Relaxed structures from a DFT study of Si on Li's site in LiNbO3 (R3c)

They can include metastable forms and reference structures, such as a clean host or a free molecule. Learned potentials proposed many of the starting structures, and made any amorphous part.

A periodic cell (Li15Nb16O48Si, charge +1), relaxed in HSE06:
80
Lattice="-5.1376 -8.8986 0 -10.2753 0 0 -5.1376 -2.9662 -9.2559" pbc="T T T"
Si -5.132 -2.958 -9.019
Nb -15.416 -6.065 -8.665
Nb -17.874 -10.424 -8.624
Nb -12.905 -10.283 -8.591
Nb -10.277 -5.919 -8.546
O -6.584 -2.805 -7.862
O -9.481 -10.686 -7.831
O -14.87 -4.23 -7.813
O -14.435 -10.602 -7.651
O -12.197 -8.854 -7.662
O -9.288 -7.242 -7.681
O -11.913 -6.154 -7.675
O -6.782 -6.153 -7.657
O -9.63 -4.41 -7.664
O -11.827 -2.84 -7.662
O -17.451 -8.942 -7.595
O -14.412 -7.218 -7.648
Li -10.255 -8.919 -7.052
Li -12.876 -4.465 -7.081
Li -7.672 -4.454 -7.055
Li -15.436 -8.906 -6.885
Nb -7.69 -7.393 -6.29
Nb -12.842 -7.383 -6.211
Nb -10.267 -3.001 -6.21
Nb -5.101 -2.976 -6.182
O -16.031 -10.355 -5.378
O -10.952 -10.358 -5.358
O -13.85 -8.714 -5.371
O -16.344 -7.661 -5.375
O -13.479 -5.848 -5.362
O -8.615 -3.187 -5.36
O -8.759 -8.65 -5.281
O -11.24 -7.607 -5.307
O -8.34 -5.886 -5.322
O -11.253 -4.292 -5.302
O -6.095 -4.275 -5.314
O -13.744 -3.124 -5.32
Li -12.889 -10.384 -4.68
Li -7.673 -10.281 -4.696
Li -15.386 -5.985 -4.684
Li -10.25 -5.954 -4.691
Nb -10.269 -8.936 -3.97
Nb -7.685 -4.532 -3.964
Nb -15.412 -8.89 -3.938
Nb -12.813 -4.403 -3.899
O -6.793 -9.112 -3.085
O -14.758 -7.365 -3.08
O -9.294 -1.322 -3.076
O -11.949 -9.106 -2.983
O -6.696 -5.805 -2.997
O -11.844 -5.743 -3.015
O -9.339 -4.699 -3.013
O -4.177 -4.677 -2.999
O -12.158 -2.927 -2.976
O -4.117 -1.316 -2.998
O -9.725 -7.418 -2.946
O -7.155 -2.959 -2.938
Li -7.75 -7.455 -2.455
Li -12.83 -7.387 -2.431
Li -10.189 -2.991 -2.412
Li -5.157 -2.974 -2.322
Nb -10.228 -5.934 -1.738
Nb -7.681 -1.513 -1.71
Nb -5.087 -5.945 -1.626
Nb -2.584 -1.423 -1.619
O -8.362 -8.823 -0.762
O -11.342 -7.231 -0.671
O -8.565 -6.158 -0.739
O -13.762 -6.146 -0.748
O -5.745 -4.464 -0.718
O -10.94 -4.356 -0.719
O -8.769 -2.748 -0.694
O -3.52 -2.744 -0.705
O -6.101 -1.712 -0.704
O -13.847 -8.916 -0.6
O -5.898 -7.496 -0.636
O -11.126 -1.324 -0.629
Li -7.673 -4.378 -0.074
Li -2.587 -4.441 -0.034
Li -5.141 -0.035 -0.048

A periodic cell (Li15Nb16O48Si, charge +2, net moment 1 μB), relaxed in HSE06:
80
Lattice="-5.1376 -8.8986 0 -10.2753 0 0 -5.1376 -2.9662 -9.2559" pbc="T T T"
Si -5.126 -2.963 -9.026
Nb -17.844 -10.373 -8.594
Nb -12.904 -10.294 -8.579
Nb -15.477 -6.054 -8.613
Nb -10.272 -5.925 -8.534
O -9.449 -10.718 -7.856
O -6.568 -2.806 -7.857
O -14.85 -4.25 -7.844
O -12.205 -8.852 -7.667
O -9.272 -7.235 -7.67
O -11.912 -6.156 -7.672
O -9.645 -4.404 -7.665
O -14.433 -10.599 -7.644
O -17.378 -8.894 -7.625
O -14.42 -7.194 -7.645
O -6.8 -6.132 -7.634
O -11.835 -2.813 -7.639
Li -10.255 -8.922 -7.019
Li -12.868 -4.452 -7.04
Li -7.693 -4.437 -7.026
Li -15.411 -8.89 -6.87
Nb -12.833 -7.377 -6.206
Nb -7.726 -7.398 -6.216
Nb -10.268 -2.995 -6.201
Nb -5.119 -2.975 -6.172
O -10.943 -10.36 -5.368
O -16.023 -10.348 -5.366
O -13.86 -8.699 -5.373
O -8.756 -8.724 -5.358
O -16.365 -7.643 -5.353
O -8.611 -3.196 -5.356
O -11.226 -7.618 -5.308
O -13.467 -5.853 -5.349
O -8.347 -5.9 -5.307
O -11.26 -4.281 -5.301
O -6.107 -4.301 -5.346
O -13.757 -3.144 -5.329
Li -12.884 -10.368 -4.668
Li -17.95 -10.314 -4.678
Li -15.382 -5.974 -4.655
Li -10.27 -5.94 -4.668
Nb -15.404 -8.891 -3.929
Nb -10.292 -8.907 -3.916
Nb -7.685 -4.472 -3.916
Nb -12.814 -4.412 -3.89
O -6.787 -9.111 -3.079
O -14.759 -7.363 -3.068
O -9.274 -1.324 -3.077
O -11.936 -9.113 -3.01
O -9.661 -7.43 -3
O -6.705 -5.774 -2.99
O -11.816 -5.741 -3.015
O -9.317 -4.66 -3.036
O -4.173 -4.683 -2.995
O -12.17 -2.922 -2.978
O -7.094 -2.923 -2.987
O -4.118 -1.306 -3.007
Li -12.82 -7.379 -2.413
Li -7.73 -7.444 -2.443
Li -10.216 -2.973 -2.43
Li -5.135 -2.968 -2.309
Nb -10.232 -5.916 -1.695
Nb -5.081 -5.945 -1.612
Nb -7.733 -1.521 -1.635
Nb -2.585 -1.419 -1.62
O -8.357 -8.819 -0.758
O -11.385 -7.316 -0.715
O -8.571 -6.159 -0.738
O -13.762 -6.136 -0.726
O -5.742 -4.457 -0.713
O -10.961 -4.315 -0.679
O -8.739 -2.8 -0.748
O -3.54 -2.73 -0.708
O -6.134 -1.694 -0.7
O -13.837 -8.949 -0.635
O -5.885 -7.503 -0.637
O -11.119 -1.332 -0.628
Li -7.666 -4.401 -0.032
Li -2.61 -4.423 -0.006
Li -5.148 -0.034 -0.048

A periodic cell (Li15Nb16O48Si, charge +3), relaxed in DD-RSH-CAM:
80
Lattice="-5.1376 -8.8986 0 -10.2753 0 0 -5.1376 -2.9662 -9.2559" pbc="T T T"
Si -5.136 -2.963 -9.029
Nb -17.883 -10.365 -8.584
Nb -12.899 -10.302 -8.583
Nb -15.448 -6.017 -8.581
Nb -10.273 -5.929 -8.534
O -9.42 -10.742 -7.853
O -14.861 -4.267 -7.854
O -6.536 -2.79 -7.851
O -12.23 -8.855 -7.678
O -9.253 -7.211 -7.667
O -11.896 -6.18 -7.671
O -6.768 -6.166 -7.684
O -9.675 -4.406 -7.667
O -11.825 -2.774 -7.68
O -14.396 -10.632 -7.634
O -17.417 -8.91 -7.632
O -14.421 -7.154 -7.632
Li -10.276 -8.892 -7.02
Li -7.711 -4.457 -7.023
Li -12.83 -4.448 -7.021
Li -15.411 -8.898 -6.851
Nb -12.822 -7.38 -6.195
Nb -7.744 -7.41 -6.195
Nb -10.259 -2.997 -6.195
Nb -5.138 -2.964 -6.145
O -16.002 -10.349 -5.374
O -13.863 -8.681 -5.375
O -16.378 -7.661 -5.368
O -10.919 -10.351 -5.341
O -8.755 -8.706 -5.345
O -11.228 -7.638 -5.302
O -13.438 -5.863 -5.342
O -8.321 -5.9 -5.308
O -11.28 -4.257 -5.309
O -6.124 -4.28 -5.334
O -13.782 -3.163 -5.333
O -8.638 -3.226 -5.335
Li -12.906 -10.378 -4.666
Li -17.947 -10.32 -4.668
Li -15.374 -5.987 -4.665
Li -10.274 -5.929 -4.678
Nb -15.41 -8.895 -3.938
Nb -10.311 -8.891 -3.887
Nb -7.686 -4.482 -3.888
Nb -12.819 -4.411 -3.888
O -6.773 -9.127 -3.083
O -14.789 -7.368 -3.079
O -9.261 -1.303 -3.08
O -11.919 -9.115 -2.983
O -9.696 -7.375 -2.999
O -6.703 -5.767 -2.974
O -11.811 -5.709 -2.999
O -9.314 -4.716 -3
O -4.162 -4.704 -2.993
O -12.201 -2.919 -2.979
O -7.124 -2.942 -2.992
O -4.121 -1.256 -2.992
Li -7.737 -7.454 -2.451
Li -12.855 -7.367 -2.455
Li -10.221 -2.976 -2.456
Li -5.133 -2.962 -2.311
Nb -5.065 -5.952 -1.624
Nb -10.276 -5.926 -1.645
Nb -7.764 -1.53 -1.624
Nb -2.583 -1.405 -1.624
O -8.329 -8.807 -0.762
O -13.743 -6.176 -0.752
O -8.757 -2.807 -0.762
O -11.319 -7.246 -0.733
O -8.621 -6.176 -0.724
O -5.706 -4.48 -0.707
O -10.891 -4.373 -0.729
O -3.545 -2.698 -0.71
O -6.169 -1.714 -0.701
O -13.84 -8.967 -0.628
O -5.864 -7.5 -0.626
O -11.123 -1.326 -0.624
Li -7.649 -4.404 -0.038
Li -2.63 -4.418 -0.032
Li -5.129 -0.063 -0.037

A periodic cell (Li15Nb16O48Si, charge +1), relaxed in DD-RSH-CAM:
80
Lattice="-5.1376 -8.8986 0 -10.2753 0 0 -5.1376 -2.9662 -9.2559" pbc="T T T"
Si -5.129 -2.957 -9.01
Nb -15.413 -6.061 -8.672
Nb -17.875 -10.423 -8.628
Nb -12.907 -10.288 -8.591
Nb -10.278 -5.919 -8.547
O -6.577 -2.788 -7.864
O -9.475 -10.7 -7.829
O -14.889 -4.228 -7.811
O -12.22 -8.859 -7.665
O -9.281 -7.219 -7.679
O -11.897 -6.17 -7.672
O -6.767 -6.171 -7.658
O -9.656 -4.414 -7.662
O -11.825 -2.82 -7.661
O -14.416 -10.624 -7.647
O -17.48 -8.947 -7.595
O -14.402 -7.185 -7.646
Li -10.26 -8.916 -7.062
Li -12.869 -4.464 -7.091
Li -7.674 -4.466 -7.063
Li -15.435 -8.904 -6.883
Nb -7.692 -7.398 -6.289
Nb -12.841 -7.381 -6.209
Nb -10.268 -3.001 -6.207
Nb -5.101 -2.975 -6.176
O -16.013 -10.357 -5.378
O -10.929 -10.359 -5.353
O -13.86 -8.694 -5.372
O -16.357 -7.679 -5.377
O -13.457 -5.856 -5.357
O -8.635 -3.203 -5.353
O -8.768 -8.628 -5.275
O -11.253 -7.625 -5.304
O -8.313 -5.889 -5.321
O -11.261 -4.27 -5.298
O -6.104 -4.256 -5.316
O -13.757 -3.142 -5.319
Li -12.891 -10.384 -4.686
Li -7.673 -10.277 -4.697
Li -15.384 -5.986 -4.688
Li -10.246 -5.955 -4.702
Nb -10.267 -8.933 -3.965
Nb -7.684 -4.533 -3.964
Nb -15.412 -8.89 -3.941
Nb -12.815 -4.404 -3.892
O -6.778 -9.123 -3.084
O -14.777 -7.373 -3.08
O -9.293 -1.304 -3.078
O -11.941 -9.127 -2.978
O -6.688 -5.787 -2.995
O -11.836 -5.722 -3.01
O -9.324 -4.728 -3.01
O -4.163 -4.693 -2.998
O -12.176 -2.931 -2.973
O -4.105 -1.292 -2.997
O -9.75 -7.423 -2.939
O -7.179 -2.958 -2.932
Li -7.756 -7.453 -2.473
Li -12.825 -7.386 -2.45
Li -10.181 -3.001 -2.429
Li -5.154 -2.972 -2.325
Nb -10.229 -5.937 -1.74
Nb -7.688 -1.526 -1.716
Nb -5.077 -5.951 -1.628
Nb -2.582 -1.412 -1.621
O -8.347 -8.824 -0.764
O -13.771 -6.154 -0.751
O -11.358 -7.219 -0.663
O -8.578 -6.179 -0.735
O -5.724 -4.474 -0.716
O -10.917 -4.352 -0.714
O -8.777 -2.734 -0.694
O -3.52 -2.717 -0.701
O -6.119 -1.729 -0.702
O -13.85 -8.92 -0.589
O -5.884 -7.491 -0.627
O -11.134 -1.311 -0.62
Li -7.672 -4.379 -0.082
Li -5.144 -0.039 -0.055
Li -2.582 -4.436 -0.041

A periodic cell (Li15Nb16O48Si, charge +2, net moment 1 μB), relaxed in DD-RSH-CAM:
80
Lattice="-5.1376 -8.8986 0 -10.2753 0 0 -5.1376 -2.9662 -9.2559" pbc="T T T"
Si -5.127 -2.963 -9.017
Nb -17.845 -10.369 -8.598
Nb -12.906 -10.299 -8.584
Nb -15.48 -6.053 -8.614
Nb -10.272 -5.927 -8.535
O -9.438 -10.736 -7.857
O -6.56 -2.79 -7.858
O -14.87 -4.251 -7.847
O -12.228 -8.86 -7.671
O -9.261 -7.213 -7.67
O -11.897 -6.174 -7.67
O -9.671 -4.409 -7.663
O -14.413 -10.622 -7.642
O -17.402 -8.898 -7.626
O -14.415 -7.165 -7.641
O -6.783 -6.143 -7.631
O -11.834 -2.79 -7.636
Li -10.26 -8.917 -7.026
Li -12.859 -4.45 -7.046
Li -7.698 -4.445 -7.03
Li -15.411 -8.891 -6.867
Nb -12.832 -7.377 -6.204
Nb -7.73 -7.402 -6.209
Nb -10.267 -2.995 -6.198
Nb -5.119 -2.976 -6.165
O -16.001 -10.35 -5.365
O -10.918 -10.36 -5.368
O -13.868 -8.681 -5.373
O -8.759 -8.709 -5.36
O -16.378 -7.66 -5.353
O -8.626 -3.212 -5.356
O -11.239 -7.636 -5.308
O -13.444 -5.86 -5.344
O -8.325 -5.906 -5.304
O -11.266 -4.26 -5.296
O -6.117 -4.281 -5.346
O -13.77 -3.165 -5.328
Li -12.885 -10.37 -4.672
Li -17.949 -10.314 -4.68
Li -15.38 -5.975 -4.658
Li -10.268 -5.939 -4.675
Nb -15.404 -8.892 -3.93
Nb -10.294 -8.903 -3.907
Nb -7.687 -4.469 -3.904
Nb -12.812 -4.414 -3.884
O -6.771 -9.124 -3.078
O -14.779 -7.371 -3.067
O -9.27 -1.306 -3.075
O -11.922 -9.128 -3.007
O -9.674 -7.428 -3.011
O -6.699 -5.757 -2.987
O -11.805 -5.721 -3.01
O -9.304 -4.665 -3.037
O -4.156 -4.702 -2.993
O -12.191 -2.924 -2.978
O -7.11 -2.925 -2.99
O -4.111 -1.283 -3.005
Li -7.734 -7.443 -2.46
Li -12.813 -7.375 -2.423
Li -10.218 -2.975 -2.443
Li -5.134 -2.967 -2.314
Nb -10.233 -5.919 -1.694
Nb -5.069 -5.95 -1.615
Nb -7.748 -1.527 -1.632
Nb -2.585 -1.407 -1.622
O -8.342 -8.821 -0.761
O -8.74 -2.79 -0.753
O -11.401 -7.314 -0.707
O -8.584 -6.177 -0.73
O -13.771 -6.147 -0.726
O -5.719 -4.468 -0.712
O -10.947 -4.296 -0.671
O -3.543 -2.703 -0.706
O -6.158 -1.707 -0.697
O -13.842 -8.962 -0.627
O -5.872 -7.499 -0.631
O -11.127 -1.321 -0.621
Li -5.155 -0.037 -0.056
Li -7.663 -4.404 -0.038
Li -2.606 -4.418 -0.016

A periodic cell (Li15Nb16O48Si, charge +1), relaxed in HSE06:
80
Lattice="-5.1376 -8.8986 0 -10.2753 0 0 -5.1376 -2.9662 -9.2559" pbc="T T T"
Li -7.723 -7.39 -9.253
Si -5.139 -2.96 -8.998
Nb -15.417 -6.085 -8.664
Nb -17.863 -10.411 -8.629
Nb -12.919 -10.29 -8.587
Nb -10.287 -5.922 -8.547
O -6.601 -2.797 -7.855
O -9.479 -10.7 -7.816
O -14.887 -4.25 -7.803
O -14.45 -10.604 -7.651
O -12.21 -8.857 -7.671
O -9.291 -7.236 -7.687
O -11.925 -6.152 -7.677
O -6.808 -6.153 -7.653
O -9.648 -4.408 -7.665
O -17.413 -8.922 -7.646
O -14.425 -7.231 -7.628
O -11.851 -2.829 -7.644
Li -12.867 -4.452 -7.059
Li -10.247 -8.935 -7.036
Li -7.672 -4.488 -7.027
Li -15.43 -8.902 -6.834
Nb -7.703 -7.383 -6.263
Nb -12.838 -7.38 -6.213
Nb -10.266 -3.001 -6.207
Nb -5.106 -2.982 -6.172
O -16.023 -10.352 -5.372
O -10.94 -10.361 -5.377
O -13.848 -8.714 -5.365
O -8.746 -8.715 -5.384
O -16.352 -7.663 -5.367
O -6.117 -4.303 -5.352
O -8.618 -3.193 -5.36
O -11.219 -7.609 -5.338
O -13.472 -5.864 -5.346
O -8.345 -5.906 -5.333
O -11.259 -4.288 -5.305
O -13.75 -3.152 -5.318
Li -12.856 -10.375 -4.653
Li -7.675 -10.29 -4.669
Li -10.24 -5.942 -4.68
Li -15.383 -5.98 -4.643
Nb -10.27 -8.899 -3.951
Nb -15.398 -8.897 -3.934
Nb -7.671 -4.469 -3.917
Nb -12.811 -4.41 -3.886
O -11.911 -9.09 -3.066
O -6.777 -9.113 -3.084
O -14.756 -7.37 -3.069
O -9.268 -1.328 -3.074
O -9.635 -7.409 -3.03
O -11.825 -5.756 -3.021
O -6.697 -5.799 -3.006
O -9.324 -4.653 -3.046
O -4.172 -4.678 -3.005
O -7.071 -2.962 -3.005
O -12.16 -2.928 -2.976
O -4.104 -1.3 -3.025
Li -12.799 -7.397 -2.452
Li -7.74 -7.443 -2.503
Li -10.176 -2.997 -2.398
Li -5.134 -2.954 -2.308
Nb -10.231 -5.928 -1.718
Nb -7.702 -1.481 -1.671
Nb -5.088 -5.947 -1.612
Nb -2.588 -1.415 -1.618
O -8.372 -8.818 -0.765
O -11.392 -7.336 -0.727
O -8.579 -6.151 -0.741
O -13.774 -6.117 -0.731
O -5.76 -4.464 -0.719
O -10.997 -4.345 -0.68
O -8.811 -2.792 -0.675
O -3.539 -2.734 -0.716
O -6.107 -1.712 -0.708
O -13.876 -8.895 -0.583
O -5.903 -7.486 -0.627
O -11.145 -1.311 -0.625
Li -7.689 -4.363 -0.061
Li -5.161 -0.042 -0.057

A periodic cell (Li15Nb16O48Si, charge +3), relaxed in r2SCAN:
80
Lattice="-5.1376 -8.8986 0 -10.2753 0 0 -5.1376 -2.9662 -9.2559" pbc="T T T"
Li -7.768 -7.395 -9.253
Si -5.135 -2.964 -9.036
Nb -17.869 -10.361 -8.581
Nb -12.909 -10.292 -8.578
Nb -15.451 -6.03 -8.576
Nb -10.273 -5.929 -8.54
O -9.448 -10.703 -7.852
O -14.812 -4.261 -7.853
O -6.555 -2.836 -7.851
O -12.161 -8.824 -7.677
O -9.272 -7.292 -7.676
O -11.958 -6.124 -7.682
O -6.829 -6.121 -7.683
O -9.596 -4.381 -7.676
O -11.834 -2.849 -7.678
O -14.472 -10.571 -7.637
O -17.327 -8.874 -7.634
O -14.437 -7.25 -7.634
Li -10.271 -8.905 -6.991
Li -12.844 -4.446 -6.992
Li -7.703 -4.446 -6.993
Li -15.412 -8.898 -6.811
Nb -12.823 -7.379 -6.205
Nb -7.746 -7.411 -6.205
Nb -10.258 -2.997 -6.205
Nb -5.138 -2.964 -6.153
O -16.073 -10.33 -5.376
O -10.995 -10.328 -5.355
O -13.844 -8.752 -5.377
O -8.74 -8.788 -5.361
O -16.326 -7.609 -5.37
O -13.516 -5.835 -5.357
O -8.574 -3.173 -5.351
O -11.168 -7.589 -5.319
O -8.394 -5.872 -5.326
O -6.105 -4.357 -5.347
O -11.266 -4.333 -5.326
O -13.724 -3.108 -5.348
Li -12.904 -10.378 -4.631
Li -17.948 -10.323 -4.633
Li -15.376 -5.986 -4.63
Li -10.274 -5.93 -4.644
Nb -15.409 -8.895 -3.942
Nb -10.309 -8.895 -3.906
Nb -7.682 -4.479 -3.907
Nb -12.822 -4.409 -3.907
O -6.825 -9.085 -3.082
O -14.727 -7.344 -3.079
O -9.272 -1.37 -3.079
O -11.972 -9.063 -2.996
O -9.62 -7.357 -3.016
O -11.835 -5.782 -3.016
O -6.723 -5.839 -2.985
O -9.365 -4.659 -3.016
O -4.218 -4.645 -3.009
O -12.128 -2.898 -2.991
O -7.045 -2.921 -3.01
O -4.143 -1.334 -3.008
Li -7.74 -7.457 -2.416
Li -12.856 -7.364 -2.42
Li -10.218 -2.977 -2.42
Li -5.134 -2.963 -2.282
Nb -10.277 -5.925 -1.656
Nb -5.088 -5.934 -1.628
Nb -7.738 -1.52 -1.63
Nb -2.586 -1.434 -1.627
O -8.38 -8.796 -0.758
O -11.294 -7.326 -0.75
O -8.741 -2.857 -0.758
O -13.708 -6.139 -0.748
O -8.564 -6.115 -0.74
O -10.972 -4.352 -0.745
O -5.786 -4.437 -0.714
O -3.543 -2.788 -0.717
O -6.093 -1.668 -0.708
O -13.843 -8.937 -0.636
O -5.887 -7.519 -0.633
O -11.095 -1.338 -0.632
Li -7.66 -4.4 -0.002
Li -5.12 -0.059 -0.001
